Relaxed structures: Nb5V3C3N5

The amount of O in Nb5V3C3N5 was varied, by putting it in place of one C atom (next to 6 V) in cells of 48 and 32 atoms. In each cell the atoms and the lattice relaxed.

O substituting for C (next to 6 V) in Nb5V3C3N5 (P3m1), 11.1% O, relaxed in r2SCAN:
{"group": "P31m", "cell": {"a": 5.051, "c": 22.25}, "sites": [["C", "1a", 0, 0, 0.2602], ["C", "1a", 0, 0, 0.9989], ["C", "2b", "1/3", "2/3", 0.2602], ["C", "2b", "1/3", "2/3", 0.6225], ["C", "2b", "1/3", "2/3", 0.9989], ["N", "1a", 0, 0, 0.1291], ["N", "1a", 0, 0, 0.3773], ["N", "1a", 0, 0, 0.5057], ["N", "1a", 0, 0, 0.7394], ["N", "1a", 0, 0, 0.8678], ["N", "2b", "1/3", "2/3", 0.1291], ["N", "2b", "1/3", "2/3", 0.3772], ["N", "2b", "1/3", "2/3", 0.505], ["N", "2b", "1/3", "2/3", 0.74], ["N", "2b", "1/3", "2/3", 0.8679], ["Nb", "3c", 0, 0.3331, 0.4404], ["Nb", "3c", 0, 0.3331, 0.8044], ["Nb", "3c", 0, 0.3333, 0.1944], ["Nb", "3c", 0, "1/3", 0.0634], ["Nb", "3c", 0, 0.3333, 0.9348], ["O", "1a", 0, 0, 0.6225], ["V", "3c", 0, 0.3334, 0.3167], ["V", "3c", 0, 0.3388, 0.6813], ["V", "3c", 0, 0.339, 0.5636]]}

O substituting for C (next to 6 V) in Nb5V3C3N5 (P3m1), 11.1% O, relaxed in PBEsol:
{"group": "P31m", "cell": {"a": 5.015, "c": 22.132}, "sites": [["C", "1a", 0, 0, 0.2601], ["C", "1a", 0, 0, 0.9989], ["C", "2b", "1/3", "2/3", 0.2601], ["C", "2b", "1/3", "2/3", 0.6225], ["C", "2b", "1/3", "2/3", 0.9989], ["N", "1a", 0, 0, 0.1291], ["N", "1a", 0, 0, 0.3772], ["N", "1a", 0, 0, 0.5058], ["N", "1a", 0, 0, 0.7393], ["N", "1a", 0, 0, 0.8678], ["N", "2b", "1/3", "2/3", 0.1291], ["N", "2b", "1/3", "2/3", 0.3771], ["N", "2b", "1/3", "2/3", 0.5052], ["N", "2b", "1/3", "2/3", 0.7398], ["N", "2b", "1/3", "2/3", 0.8679], ["Nb", "3c", 0, 0.3332, 0.4405], ["Nb", "3c", 0, 0.3332, 0.8043], ["Nb", "3c", 0, 0.3333, 0.9345], ["Nb", "3c", 0, "1/3", 0.1943], ["Nb", "3c", 0, 0.3333, 0.0636], ["O", "1a", 0, 0, 0.6226], ["V", "3c", 0, 0.3333, 0.3171], ["V", "3c", 0, 0.3379, 0.6814], ["V", "3c", 0, 0.3379, 0.5636]]}

O substituting for C (next to 6 V) in Nb5V3C3N5 (P3m1), 11.1% O, relaxed in HSE06:
{"group": "P31m", "cell": {"a": 5.018, "c": 22.102}, "sites": [["C", "1a", 0, 0, 0.2604], ["C", "1a", 0, 0, 0.999], ["C", "2b", "1/3", "2/3", 0.2604], ["C", "2b", "1/3", "2/3", 0.6225], ["C", "2b", "1/3", "2/3", 0.9989], ["N", "1a", 0, 0, 0.1292], ["N", "1a", 0, 0, 0.3771], ["N", "1a", 0, 0, 0.5053], ["N", "1a", 0, 0, 0.7398], ["N", "1a", 0, 0, 0.8681], ["N", "2b", "1/3", "2/3", 0.1292], ["N", "2b", "1/3", "2/3", 0.377], ["N", "2b", "1/3", "2/3", 0.5051], ["N", "2b", "1/3", "2/3", 0.74], ["N", "2b", "1/3", "2/3", 0.8682], ["Nb", "3c", 0, 0.3331, 0.4403], ["Nb", "3c", 0, 0.3331, 0.8044], ["Nb", "3c", 0, 0.3333, 0.1945], ["Nb", "3c", 0, 0.3333, 0.0634], ["Nb", "3c", 0, 0.3333, 0.9348], ["O", "1a", 0, 0, 0.6225], ["V", "3c", 0, 0.3334, 0.3165], ["V", "3c", 0, 0.3396, 0.6813], ["V", "3c", 0, 0.3397, 0.5636]]}

O substituting for C (next to 6 V) in Nb5V3C3N5 (P3m1), 16.7% O, relaxed in r2SCAN:
32
Lattice="2.9174 0 0 -1.4587 2.5266 0 0 0 44.5396" pbc="T T T"
Nb 1.459 0.842 1.393
N 0 1.684 2.858
Nb 1.459 0.842 4.309
C 0 1.684 5.777
V 1.459 0.842 7.026
N 0 1.684 8.396
Nb 1.459 0.842 9.785
N 0 1.684 11.279
V 1.459 0.842 12.51
O 0 1.684 13.864
V 1.459 0.842 15.216
N 0 1.684 16.451
Nb 1.459 0.842 17.935
N 0 1.684 19.33
Nb 1.459 0.842 20.843
C 0 1.684 22.262
Nb 1.459 0.842 23.7
N 0 1.684 25.162
Nb 1.459 0.842 26.616
C 0 1.684 28.08
V 1.459 0.842 29.337
N 0 1.684 30.68
Nb 1.459 0.842 32.093
N 0 1.684 33.511
V 1.459 0.842 34.85
C 0 1.684 36.134
V 1.459 0.842 37.418
N 0 1.684 38.758
Nb 1.459 0.842 40.17
N 0 1.684 41.59
Nb 1.459 0.842 43.073
C 0 1.684 44.501

O substituting for C (next to 6 V) in Nb5V3C3N5 (P3m1), 16.7% O, relaxed in PBEsol:
32
Lattice="2.8961 0 0 -1.4481 2.5081 0 0 0 44.3059" pbc="T T T"
Nb 1.448 0.836 1.393
N 0 1.672 2.845
Nb 1.448 0.836 4.287
C 0 1.672 5.746
V 1.448 0.836 7.001
N 0 1.672 8.346
Nb 1.448 0.836 9.738
N 0 1.672 11.218
V 1.448 0.836 12.448
O 0 1.672 13.79
V 1.448 0.836 15.133
N 0 1.672 16.366
Nb 1.448 0.836 17.838
N 0 1.672 19.231
Nb 1.448 0.836 20.725
C 0 1.672 22.142
Nb 1.448 0.836 23.577
N 0 1.672 25.027
Nb 1.448 0.836 26.471
C 0 1.672 27.927
V 1.448 0.836 29.188
N 0 1.672 30.514
Nb 1.448 0.836 31.924
N 0 1.672 33.337
V 1.448 0.836 34.659
C 0 1.672 35.944
V 1.448 0.836 37.23
N 0 1.672 38.553
Nb 1.448 0.836 39.961
N 0 1.672 41.373
Nb 1.448 0.836 42.844
C 0 1.672 44.269

O substituting for C (next to 6 V) in Nb5V3C3N5 (P3m1), 16.7% O, relaxed in HSE06:
32
Lattice="2.8992 0 0 -1.4496 2.5108 0 0 0 44.2165" pbc="T T T"
Nb 1.45 0.837 1.379
N 0 1.674 2.836
Nb 1.45 0.837 4.276
C 0 1.674 5.738
V 1.45 0.837 6.967
N 0 1.674 8.337
Nb 1.45 0.837 9.711
N 0 1.674 11.2
V 1.45 0.837 12.418
O 0 1.674 13.763
V 1.45 0.837 15.108
N 0 1.674 16.331
Nb 1.45 0.837 17.807
N 0 1.674 19.19
Nb 1.45 0.837 20.695
C 0 1.674 22.104
Nb 1.45 0.837 23.531
N 0 1.674 24.983
Nb 1.45 0.837 26.427
C 0 1.674 27.883
V 1.45 0.837 29.121
N 0 1.674 30.458
Nb 1.45 0.837 31.86
N 0 1.674 33.272
V 1.45 0.837 34.601
C 0 1.674 35.87
V 1.45 0.837 37.139
N 0 1.674 38.471
Nb 1.45 0.837 39.875
N 0 1.674 41.287
Nb 1.45 0.837 42.758
C 0 1.674 44.175
